Computed properties of MoWIrCo (P4/mmm)

This crystal was built from Mo2RhCo (P4/mmm) by replacing Rh by Ir, then making a 1 + 1 superlattice of Mo and W (001) planes.

We optimised the atoms and lattice with plane-wave r2SCAN in VASP, keeping the symmetry. We then ran LDA (GPAW) on the result. For comparison we relaxed it with PBEsol (VASP) and the machine-learned potential PET-OMat-S.

Computing times, on virtual CPUs of a shared Intel Xeon server
Method | k-points | One run
r2SCAN (VASP) | 11×11×5 | not given
r2SCAN (GPAW) | 11×11×5 | 4.1 min on 8 CPUs
PBEsol (VASP) | 11×11×5 | not given
LDA (GPAW) | 11×11×5 | 3.6 min on 2 CPUs
TASK (VASP) | 11×11×5 | not given
r2SCAN+rVV10 (VASP) | 11×11×5 | not given
PET-OMat-S | n/a | under 1 s on 1 CPU
One run is the wall time to compute the 8-atom cell from scratch, at fixed geometry with those k-points, plus any analysis of its bands, orbitals and charges, which differs between methods.

The properties listed below are for a state with no moment on Co. The density of states is a broadened average over interpolated bands, and can be 20% or more from the value at the Fermi level itself.

Method | Formation energy (eV/atom) | Volume per atom (Å³) | Bulk modulus (GPa) | Density of states within 0.4 eV of E_F (states/eV per atom)
r2SCAN | −0.063 | 13.92 | n/a | 0.58
PBEsol | −0.144 | 13.71 | n/a | 0.66
PET-OMat-S | −0.122 | 14.12 | 282 | n/a
LDA | n/a | n/a | n/a | 0.69

It has no band gap in r2SCAN.

At 0 K, PET-OMat-S finds no imaginary vibration in a supercell of 32 atoms.

The crystal is tetragonal (P4/mmm). Its primitive cell in extended XYZ format, in Å:
8
Lattice="3.8071 0 0 0 3.8071 0 0 0 7.6835" pbc="T T T"
Co 0 0 0.015
Co 0 0 3.827
W 0 1.904 1.921
W 1.904 0 1.921
Mo 0 1.904 5.763
Mo 1.904 0 5.763
Ir 1.904 1.904 0.001
Ir 1.904 1.904 3.841